Relaxed structures: V4W3Mn

One point defect at a time was put into V4W3Mn: V-on-Mn antisite; W vacancy (8-fold site). The perfect cell has 32 atoms. Its lattice was held, and the atoms relaxed.

A neutral V-on-Mn antisite in V4W3Mn (P4/mmm), 32-atom cell, relaxed in r2SCAN:
{"group": "I4/mmm", "cell": {"a": 6.036, "c": 24.212}, "sites": [["Mn", "2a", 0, 0, 0], ["Mn", "4c", 0, 0.5, 0], ["V", "2b", 0, 0, 0.5], ["V", "16m", 0.2476, 0.2476, 0.058], ["V", "16m", 0.25, 0.25, 0.3141], ["W", "4d", 0, 0.5, 0.25], ["W", "4e", 0, 0, 0.1221], ["W", "4e", 0, 0, 0.2501], ["W", "4e", 0, 0, 0.3781], ["W", "8g", 0, 0.5, 0.1226]]}

A neutral V-on-Mn antisite in V4W3Mn (P4/mmm), 32-atom cell, relaxed in PBEsol:
{"group": "I4/mmm", "cell": {"a": 6.004, "c": 24.057}, "sites": [["Mn", "2a", 0, 0, 0], ["Mn", "4c", 0, 0.5, 0], ["V", "2b", 0, 0, 0.5], ["V", "16m", 0.2481, 0.2481, 0.0582], ["V", "16m", 0.25, 0.25, 0.3141], ["W", "4d", 0, 0.5, 0.25], ["W", "4e", 0, 0, 0.1219], ["W", "4e", 0, 0, 0.25], ["W", "4e", 0, 0, 0.378], ["W", "8g", 0, 0.5, 0.1224]]}

A neutral V-on-Mn antisite in V4W3Mn (P4/mmm), 32-atom cell, relaxed in r2SCAN+rVV10:
{"group": "I4/mmm", "cell": {"a": 6.021, "c": 24.152}, "sites": [["Mn", "2a", 0, 0, 0], ["Mn", "4c", 0, 0.5, 0], ["V", "2b", 0, 0, 0.5], ["V", "16m", 0.2476, 0.2476, 0.058], ["V", "16m", 0.25, 0.25, 0.3141], ["W", "4d", 0, 0.5, 0.25], ["W", "4e", 0, 0, 0.1221], ["W", "4e", 0, 0, 0.2501], ["W", "4e", 0, 0, 0.3781], ["W", "8g", 0, 0.5, 0.1226]]}

A neutral W vacancy (8-fold site) in V4W3Mn (P4/mmm), 32-atom cell, relaxed in r2SCAN:
{"group": "I4/mmm", "cell": {"a": 6.036, "c": 24.212}, "sites": [["Mn", "4d", 0, 0.5, 0.25], ["Mn", "4e", 0, 0, 0.2501], ["V", "16m", 0.2474, 0.2474, 0.4365], ["V", "16m", 0.2498, 0.2498, 0.1922], ["W", "2a", 0, 0, 0], ["W", "4c", 0, 0.5, 0], ["W", "4e", 0, 0, 0.1276], ["W", "4e", 0, 0, 0.3713], ["W", "8g", 0, 0.5, 0.127]]}

A neutral W vacancy (8-fold site) in V4W3Mn (P4/mmm), 32-atom cell, relaxed in PBEsol:
{"group": "I4/mmm", "cell": {"a": 6.004, "c": 24.057}, "sites": [["Mn", "4d", 0, 0.5, 0.25], ["Mn", "4e", 0, 0, 0.2501], ["V", "16m", 0.2478, 0.2478, 0.4365], ["V", "16m", 0.2499, 0.2499, 0.308], ["W", "2a", 0, 0, 0], ["W", "4c", 0, 0.5, 0], ["W", "4e", 0, 0, 0.1276], ["W", "4e", 0, 0, 0.3714], ["W", "8g", 0, 0.5, 0.1272]]}

A neutral W vacancy (8-fold site) in V4W3Mn (P4/mmm), 32-atom cell, relaxed in r2SCAN+rVV10:
{"group": "I4/mmm", "cell": {"a": 6.021, "c": 24.152}, "sites": [["Mn", "4d", 0, 0.5, 0.25], ["Mn", "4e", 0, 0, 0.2501], ["V", "16m", 0.2472, 0.2472, 0.4366], ["V", "16m", 0.2498, 0.2498, 0.1922], ["W", "2a", 0, 0, 0], ["W", "4c", 0, 0.5, 0], ["W", "4e", 0, 0, 0.1276], ["W", "4e", 0, 0, 0.3714], ["W", "8g", 0, 0.5, 0.127]]}
